Crystal record: BaPdAg2In4 (R-3m)

The starting structure is a calculated one from the Alexandria database (agm004799799).

Our DFT code relaxed the cell in r2SCAN, with our DFT code's soft PAW datasets, plane waves to 500 eV, Gaussian smearing of 0.1 eV. A copy was also relaxed with PBEsol (our DFT code) and the machine-learned potential PET-MAD-S 1.6.

Computing times, on virtual CPUs of a shared AMD EPYC server
Method | k-points | One run
r2SCAN (our DFT code) | 9×9×9 | 2.5 min on 1 CPU
r2SCAN (VASP) | 9×9×9 | not given
PBEsol (our DFT code) | 9×9×9 | 93 s on 1 CPU
r2SCAN+SOC (our DFT code) | 9×9×9 | 90 s on 4 CPUs
HSE06 (our DFT code) | 9×9×9 | 74 s on 16 CPUs
HSEsol (our DFT code) | 9×9×9 | 68 s on 16 CPUs
PET-MAD-S 1.6 | n/a | under 1 s on 1 CPU
One run is the wall time to compute the 8-atom cell from scratch, at fixed geometry with those k-points, plus any analysis of its bands, orbitals and charges, which differs between methods.

The density of states is a broadened average over interpolated bands, and can be 20% or more from the value at the Fermi level itself.

The crystal is trigonal (R-3m). Its primitive cell in extended XYZ format, in Å:
8
Lattice="-4.685 0 0 2.3425 -4.0574 0 2.3425 1.3525 10.3692" pbc="T T T"
Pd 2.343 -1.352 5.185
Ag 0 0 7.245
Ag 0 -2.705 3.124
In 0 0 4.187
In 0 -2.705 6.182
In -2.343 -1.352 2.322
In 2.343 -1.352 8.048
Ba 0 0 0

Formation energy (eV/atom): r2SCAN gives −0.356, PBEsol gives −0.313, PET-MAD-S 1.6 gives −0.361
Volume per atom (Å³): r2SCAN gives 24.64, PBEsol gives 23.77, PET-MAD-S 1.6 gives 24.51
Bulk modulus (GPa): PBEsol gives 57, PET-MAD-S 1.6 gives 53
Density of states at E_F (states/eV per atom): r2SCAN gives 0.37, PBEsol gives 0.41
Shear modulus (GPa): PBEsol gives 20, PET-MAD-S 1.6 gives 20
Debye temperature from elasticity (K): PBEsol gives 183, PET-MAD-S 1.6 gives 182
Highest phonon at Γ (cm⁻¹): PBEsol gives 144, PET-MAD-S 1.6 gives 140

It has no band gap in r2SCAN. It has none in HSE06 or HSEsol either. With 12×12×12 k-points in place of 9×9×9, r2SCAN gives a density of states at E_F of 0.40 states/eV per atom.

At 0 K, PBEsol finds no imaginary vibration at the zone centre.